Relaxed structures: YAgOSe

In YAgOSe, one Se atom in 8 was replaced by P, Cl or Br. All runs used one cell of 32 atoms, in which the atoms and the lattice relaxed.

YAgOSe (R-3m), relaxed in r2SCAN:
{"group": "R-3m", "cell": {"a": 3.981, "c": 32.603}, "sites": [["Ag", "6c", 0, 0, 0.1909], ["O", "6c", 0, 0, 0.3076], ["Se", "6c", 0, 0, 0.1008], ["Y", "6c", 0, 0, 0.3755]]}

YAgOSe (R-3m), relaxed in PBEsol:
{"group": "R-3m", "cell": {"a": 3.949, "c": 32.085}, "sites": [["Ag", "6c", 0, 0, 0.1912], ["O", "6c", 0, 0, 0.3072], ["Se", "6c", 0, 0, 0.1014], ["Y", "6c", 0, 0, 0.3759]]}

YAgOSe (R-3m), relaxed in r2SCAN+rVV10:
{"group": "R-3m", "cell": {"a": 3.963, "c": 32.473}, "sites": [["Ag", "6c", 0, 0, 0.1908], ["O", "6c", 0, 0, 0.3074], ["Se", "6c", 0, 0, 0.1009], ["Y", "6c", 0, 0, 0.3757]]}

YAgOSe (R-3m), relaxed in r2SCANh:
{"group": "R-3m", "cell": {"a": 3.98, "c": 32.531}, "sites": [["Ag", "6c", 0, 0, 0.1911], ["O", "6c", 0, 0, 0.3076], ["Se", "6c", 0, 0, 0.1009], ["Y", "6c", 0, 0, 0.3755]]}

P substituting for Se in YAgOSe (R-3m), 1 in 8, spin-polarized, relaxed in r2SCAN:
{"group": "R3m", "cell": {"a": 7.918, "c": 32.74}, "sites": [["Ag", "3a", 0, 0, 0.1903], ["Ag", "3a", 0, 0, 0.8157], ["Ag", "9b", 0.0236, 0.5118, 0.8033], ["Ag", "9b", 0.0297, 0.5149, 0.1891], ["O", "3a", 0, 0, 0.308], ["O", "3a", 0, 0, 0.6931], ["O", "9b", 0.1677, 0.3355, 0.0264], ["O", "9b", 0.168, 0.3361, 0.6417], ["P", "3a", 0, 0, 0.1018], ["Se", "3a", 0, 0, 0.8977], ["Se", "9b", 0.0021, 0.501, 0.9007], ["Se", "9b", 0.1686, 0.3372, 0.4361], ["Y", "3a", 0, 0, 0.3755], ["Y", "3a", 0, 0, 0.6251], ["Y", "9b", 0.0009, 0.5005, 0.6245], ["Y", "9b", 0.1682, 0.3364, 0.7091]]}

P substituting for Se in YAgOSe (R-3m), 1 in 8, spin-polarized, relaxed in PBEsol:
{"group": "R3m", "cell": {"a": 7.851, "c": 32.256}, "sites": [["Ag", "3a", 0, 0, 0.1838], ["Ag", "3a", 0, 0, 0.8109], ["Ag", "9b", 0.1764, 0.3528, 0.5307], ["Ag", "9b", 0.1828, 0.3656, 0.1438], ["O", "3a", 0, 0, 0.3065], ["O", "3a", 0, 0, 0.6923], ["O", "9b", 0.0023, 0.5011, 0.3065], ["O", "9b", 0.0026, 0.5013, 0.692], ["P", "3a", 0, 0, 0.8974], ["Se", "3a", 0, 0, 0.1026], ["Se", "9b", 0.0068, 0.5034, 0.8967], ["Se", "9b", 0.1689, 0.3379, 0.4332], ["Y", "3a", 0, 0, 0.3752], ["Y", "3a", 0, 0, 0.624], ["Y", "9b", 0.0038, 0.5019, 0.6238], ["Y", "9b", 0.1672, 0.3344, 0.709]]}

P substituting for Se in YAgOSe (R-3m), 1 in 8, spin-polarized, relaxed in r2SCAN+rVV10:
{"group": "R3m", "cell": {"a": 7.883, "c": 32.605}, "sites": [["Ag", "3a", 0, 0, 0.1847], ["Ag", "3a", 0, 0, 0.8093], ["Ag", "9b", 0.1788, 0.3576, 0.5295], ["Ag", "9b", 0.181, 0.362, 0.1444], ["O", "3a", 0, 0, 0.3067], ["O", "3a", 0, 0, 0.6922], ["O", "9b", 0.0022, 0.5011, 0.3069], ["O", "9b", 0.0026, 0.5013, 0.6918], ["P", "3a", 0, 0, 0.8983], ["Se", "3a", 0, 0, 0.1025], ["Se", "9b", 0.0031, 0.5016, 0.8973], ["Se", "9b", 0.1674, 0.3348, 0.4328], ["Y", "3a", 0, 0, 0.3749], ["Y", "3a", 0, 0, 0.6244], ["Y", "9b", 0.0031, 0.5015, 0.624], ["Y", "9b", 0.1671, 0.3343, 0.709]]}

Cl substituting for Se in YAgOSe (R-3m), 1 in 8, spin-polarized, relaxed in r2SCAN:
{"group": "R3m", "cell": {"a": 7.843, "c": 33.729}, "sites": [["Ag", "3a", 0, 0, 0.1945], ["Ag", "3a", 0, 0, 0.8083], ["Ag", "9b", 0.0127, 0.5063, 0.8103], ["Ag", "9b", 0.1676, 0.3353, 0.5247], ["Cl", "3a", 0, 0, 0.0879], ["O", "3a", 0, 0, 0.3082], ["O", "3a", 0, 0, 0.6917], ["O", "9b", 0.1668, 0.3336, 0.6417], ["O", "9b", 0.1672, 0.3343, 0.0253], ["Se", "3a", 0, 0, 0.9009], ["Se", "9b", 0.0044, 0.5022, 0.1006], ["Se", "9b", 0.1684, 0.3368, 0.2352], ["Y", "3a", 0, 0, 0.3748], ["Y", "3a", 0, 0, 0.6246], ["Y", "9b", 0.0033, 0.5016, 0.3736], ["Y", "9b", 0.1674, 0.3347, 0.9582]]}

Cl substituting for Se in YAgOSe (R-3m), 1 in 8, spin-polarized, relaxed in PBEsol:
{"group": "R3m", "cell": {"a": 7.782, "c": 33.133}, "sites": [["Ag", "3a", 0, 0, 0.1968], ["Ag", "3a", 0, 0, 0.8042], ["Ag", "9b", 0.0163, 0.5081, 0.8114], ["Ag", "9b", 0.1733, 0.3465, 0.5238], ["Cl", "3a", 0, 0, 0.0887], ["O", "3a", 0, 0, 0.3074], ["O", "3a", 0, 0, 0.6926], ["O", "9b", 0.0007, 0.5004, 0.3082], ["O", "9b", 0.1673, 0.3345, 0.0256], ["Se", "3a", 0, 0, 0.9016], ["Se", "9b", 0.0105, 0.5053, 0.1016], ["Se", "9b", 0.1708, 0.3415, 0.2338], ["Y", "3a", 0, 0, 0.3746], ["Y", "3a", 0, 0, 0.6247], ["Y", "9b", 0.0032, 0.5016, 0.3743], ["Y", "9b", 0.1675, 0.3351, 0.9577]]}

Cl substituting for Se in YAgOSe (R-3m), 1 in 8, spin-polarized, relaxed in r2SCAN+rVV10:
{"group": "R3m", "cell": {"a": 7.809, "c": 33.543}, "sites": [["Ag", "3a", 0, 0, 0.1948], ["Ag", "3a", 0, 0, 0.809], ["Ag", "9b", 0.0011, 0.5006, 0.1909], ["Ag", "9b", 0.016, 0.508, 0.8101], ["Cl", "3a", 0, 0, 0.0882], ["O", "3a", 0, 0, 0.3081], ["O", "3a", 0, 0, 0.6919], ["O", "9b", 0.1669, 0.3338, 0.6416], ["O", "9b", 0.1671, 0.3342, 0.0255], ["Se", "3a", 0, 0, 0.9001], ["Se", "9b", 0.0043, 0.5021, 0.1009], ["Se", "9b", 0.1685, 0.3369, 0.2351], ["Y", "3a", 0, 0, 0.375], ["Y", "3a", 0, 0, 0.6245], ["Y", "9b", 0.0034, 0.5017, 0.3739], ["Y", "9b", 0.1672, 0.3345, 0.9581]]}

Br substituting for Se in YAgOSe (R-3m), 1 in 8, relaxed in r2SCAN:
{"group": "R3m", "cell": {"a": 7.849, "c": 34.078}, "sites": [["Ag", "3a", 0, 0, 0.195], ["Ag", "3a", 0, 0, 0.8121], ["Ag", "9b", 0.0372, 0.5186, 0.8053], ["Ag", "9b", 0.0703, 0.5352, 0.1866], ["Br", "3a", 0, 0, 0.8995], ["O", "3a", 0, 0, 0.3093], ["O", "3a", 0, 0, 0.6912], ["O", "9b", 0.1701, 0.3402, 0.0258], ["O", "9b", 0.1702, 0.3405, 0.6423], ["Se", "3a", 0, 0, 0.091], ["Se", "9b", 0.1667, 0.3335, 0.2373], ["Se", "9b", 0.1679, 0.3358, 0.4342], ["Y", "3a", 0, 0, 0.3765], ["Y", "3a", 0, 0, 0.6258], ["Y", "9b", 0.0021, 0.5011, 0.3746], ["Y", "9b", 0.169, 0.3379, 0.9607]]}

Br substituting for Se in YAgOSe (R-3m), 1 in 8, relaxed in PBEsol:
{"group": "R3m", "cell": {"a": 7.786, "c": 33.502}, "sites": [["Ag", "3a", 0, 0, 0.1954], ["Ag", "3a", 0, 0, 0.8134], ["Ag", "9b", 0.0389, 0.5194, 0.805], ["Ag", "9b", 0.0726, 0.5363, 0.1863], ["Br", "3a", 0, 0, 0.8986], ["O", "3a", 0, 0, 0.309], ["O", "3a", 0, 0, 0.6915], ["O", "9b", 0.1701, 0.3403, 0.6418], ["O", "9b", 0.1702, 0.3403, 0.0263], ["Se", "3a", 0, 0, 0.0911], ["Se", "9b", 0.0001, 0.5001, 0.9032], ["Se", "9b", 0.1686, 0.3371, 0.4352], ["Y", "3a", 0, 0, 0.377], ["Y", "3a", 0, 0, 0.6253], ["Y", "9b", 0.0025, 0.5012, 0.3749], ["Y", "9b", 0.169, 0.3379, 0.9603]]}

Br substituting for Se in YAgOSe (R-3m), 1 in 8, relaxed in r2SCAN+rVV10:
{"group": "R3m", "cell": {"a": 7.813, "c": 33.912}, "sites": [["Ag", "3a", 0, 0, 0.1951], ["Ag", "3a", 0, 0, 0.8128], ["Ag", "9b", 0.0383, 0.5192, 0.8055], ["Ag", "9b", 0.0674, 0.5337, 0.1863], ["Br", "3a", 0, 0, 0.8993], ["O", "3a", 0, 0, 0.3091], ["O", "3a", 0, 0, 0.6913], ["O", "9b", 0.1701, 0.3401, 0.0259], ["O", "9b", 0.1701, 0.3402, 0.6421], ["Se", "3a", 0, 0, 0.091], ["Se", "9b", 0.167, 0.3339, 0.237], ["Se", "9b", 0.168, 0.3359, 0.4344], ["Y", "3a", 0, 0, 0.3768], ["Y", "3a", 0, 0, 0.6256], ["Y", "9b", 0.0023, 0.5011, 0.3747], ["Y", "9b", 0.169, 0.3379, 0.9604]]}
